Relaxed structures: PbTiO3

In PbTiO3, one Ti atom in 8 was replaced by Ag or Cd. All runs used one cell of 40 atoms, in which the atoms and the lattice relaxed.

Ag substituting for Ti in PbTiO3 (P4mm), 1 in 8, spin-polarized, relaxed in r2SCAN:
{"group": "I4mm", "cell": {"a": 10.889, "c": 9.011}, "sites": [["Ag", "2a", 0, 0, 0.7836], ["O", "2a", 0, 0, 0.0737], ["O", "2a", 0, 0, 0.5249], ["O", "4b", 0, 0.5, 0.069], ["O", "8c", 0.1263, 0.1263, 0.3082], ["O", "8c", 0.1285, 0.1285, 0.8174], ["O", "8c", 0.2479, 0.2479, 0.5661], ["O", "16e", 0.1249, 0.3747, 0.3132], ["Pb", "8d", 0, 0.2429, 0.488], ["Pb", "8d", 0, 0.2538, 0.9874], ["Ti", "2a", 0, 0, 0.2669], ["Ti", "4b", 0, 0.5, 0.2624], ["Ti", "8c", 0.2489, 0.2489, 0.2596]]}

Ag substituting for Ti in PbTiO3 (P4mm), 1 in 8, spin-polarized, relaxed in PBEsol:
{"group": "I4mm", "cell": {"a": 10.89, "c": 8.745}, "sites": [["Ag", "2a", 0, 0, 0.0346], ["O", "2a", 0, 0, 0.3203], ["O", "2a", 0, 0, 0.7727], ["O", "4b", 0, 0.5, 0.314], ["O", "8c", 0.1266, 0.1266, 0.5556], ["O", "8c", 0.1283, 0.1283, 0.0665], ["O", "8c", 0.2476, 0.2476, 0.811], ["O", "16e", 0.1248, 0.3747, 0.562], ["Pb", "8d", 0, 0.2435, 0.7425], ["Pb", "8d", 0, 0.2532, 0.2431], ["Ti", "2a", 0, 0, 0.5215], ["Ti", "4b", 0, 0.5, 0.0147], ["Ti", "8c", 0.2491, 0.2491, 0.5119]]}

Ag substituting for Ti in PbTiO3 (P4mm), 1 in 8, spin-polarized, relaxed in r2SCAN+rVV10:
{"group": "I4mm", "cell": {"a": 10.94, "c": 8.606}, "sites": [["Ag", "2a", 0, 0, 0.5351], ["O", "2a", 0, 0, 0.2724], ["O", "2a", 0, 0, 0.8183], ["O", "4b", 0, 0.5, 0.3116], ["O", "8c", 0.1266, 0.1266, 0.0552], ["O", "8c", 0.1281, 0.1281, 0.5649], ["O", "8c", 0.2481, 0.2481, 0.3086], ["O", "16e", 0.1248, 0.3748, 0.0612], ["Pb", "8d", 0, 0.2444, 0.2455], ["Pb", "8d", 0, 0.2525, 0.7451], ["Ti", "2a", 0, 0, 0.0234], ["Ti", "4b", 0, 0.5, 0.016], ["Ti", "8c", 0.2488, 0.2488, 0.0133]]}

Cd substituting for Ti in PbTiO3 (P4mm), 1 in 8, relaxed in r2SCAN:
{"group": "I4mm", "cell": {"a": 10.81, "c": 9.409}, "sites": [["Cd", "2a", 0, 0, 0.743], ["O", "2a", 0, 0, 0.0768], ["O", "2a", 0, 0, 0.5163], ["O", "4b", 0, 0.5, 0.0749], ["O", "8c", 0.1268, 0.1268, 0.3047], ["O", "8c", 0.134, 0.134, 0.8377], ["O", "8c", 0.2365, 0.2365, 0.5746], ["O", "16e", 0.1236, 0.3751, 0.3158], ["Pb", "8d", 0, 0.2441, 0.4727], ["Pb", "8d", 0, 0.2481, 0.983], ["Ti", "2a", 0, 0, 0.2621], ["Ti", "4b", 0, 0.5, 0.2599], ["Ti", "8c", 0.2479, 0.2479, 0.7601]]}

Cd substituting for Ti in PbTiO3 (P4mm), 1 in 8, relaxed in PBEsol:
{"group": "I4mm", "cell": {"a": 10.754, "c": 9.363}, "sites": [["Cd", "2a", 0, 0, 0.7437], ["O", "2a", 0, 0, 0.0749], ["O", "2a", 0, 0, 0.5168], ["O", "4b", 0, 0.5, 0.0735], ["O", "8c", 0.1268, 0.1268, 0.3034], ["O", "8c", 0.1338, 0.1338, 0.8389], ["O", "8c", 0.2355, 0.2355, 0.5733], ["O", "16e", 0.1238, 0.3751, 0.3155], ["Pb", "8d", 0, 0.2437, 0.4738], ["Pb", "8d", 0, 0.2488, 0.9849], ["Ti", "2a", 0, 0, 0.2613], ["Ti", "4b", 0, 0.5, 0.26], ["Ti", "8c", 0.2478, 0.2478, 0.7602]]}

Cd substituting for Ti in PbTiO3 (P4mm), 1 in 8, relaxed in r2SCAN+rVV10:
{"group": "I4mm", "cell": {"a": 10.811, "c": 9.171}, "sites": [["Cd", "2a", 0, 0, 0.7454], ["O", "2a", 0, 0, 0.0727], ["O", "2a", 0, 0, 0.5136], ["O", "4b", 0, 0.5, 0.0704], ["O", "8c", 0.1268, 0.1268, 0.3029], ["O", "8c", 0.1339, 0.1339, 0.838], ["O", "8c", 0.2366, 0.2366, 0.57], ["O", "16e", 0.1236, 0.375, 0.3152], ["Pb", "8d", 0, 0.245, 0.4763], ["Pb", "8d", 0, 0.2474, 0.9877], ["Ti", "2a", 0, 0, 0.2641], ["Ti", "4b", 0, 0.5, 0.261], ["Ti", "8c", 0.2481, 0.2481, 0.7611]]}
